Computed properties of Zr3TiSe8 (R-3m)

The starting structure is a calculated one from the Alexandria database (agm006021531).

How was it computed?
Structure relaxed by HSE06+D3 in the program VASP. Also run on that structure: r2SCAN (VASP) and OFR2 (VASP). Relaxed separately: r2SCAN+D3(BJ) (our DFT code).

Computing times, on virtual CPUs of a shared AMD EPYC server
Method | k-points | One run
HSE06+D3 (VASP) | 2×2×2 | not given
r2SCAN+D3(BJ) (our DFT code) | 6×6×6 | 81 s on 1 CPU
r2SCAN (VASP) | 6×6×6 | not given
OFR2 (VASP) | 6×6×6 | not given
HISS (our DFT code) | 3×3×3 | 61 s on 2 CPUs
One run is the wall time to compute the 12-atom cell from scratch, at fixed geometry with those k-points, plus any analysis of its bands, orbitals and charges, which differs between methods. Semilocal runs correct the energies, forces and stresses of HSE06+D3 (VASP) for a coarse k-mesh, and a single run's time leaves them out.

HSE06+D3 (VASP): In tests on layered crystals, this functional mostly had a layer's own lattice within 1%, but put the layers 2 to 3% too far apart. OFR2 is an orbital-free form of r2SCAN, made for metals, which takes the density's Laplacian in place of the kinetic energy density. OFR2 typically makes a semiconductor's gap 1.0 eV too narrow. The HSE06+D3 k-mesh is coarse, which can put its gap about 0.05 eV off.

What does the calculation predict?
Band gap (eV): HSE06+D3 gives 0.64, r2SCAN+D3(BJ) gives 0.23, r2SCAN gives 0.27, OFR2 gives 0.16
Formation energy (eV/atom): r2SCAN+D3(BJ) gives −1.484
Volume per atom (Å³): HSE06+D3 gives 25.89, r2SCAN+D3(BJ) gives 25.34

In HSE06+D3 the valence edge is mainly Se p; the conduction edge is mainly Zr d and Ti d. The hybrid HISS in our DFT code disagrees on the band gap, giving 0.94 eV.

What is known of its stability?
At 0 K, rVV10 in our DFT code finds it unstable, with imaginary vibration at the zone centre (down to 68i cm⁻¹).

Where are the atoms?
data_Zr3TiSe8
_symmetry_space_group_name_H-M 'R-3m'
_symmetry_Int_Tables_number 166
_cell_length_a 7.445
_cell_length_b 7.445
_cell_length_c 19.415
_cell_angle_alpha 90
_cell_angle_beta 90
_cell_angle_gamma 120
loop_
_atom_site_label
_atom_site_fract_x
_atom_site_fract_y
_atom_site_fract_z
Ti1 0 0 0.5
Se1 0 0 0.2482
Se2 0.1731 0.3462 0.0875
Zr1 0 0.5 0.5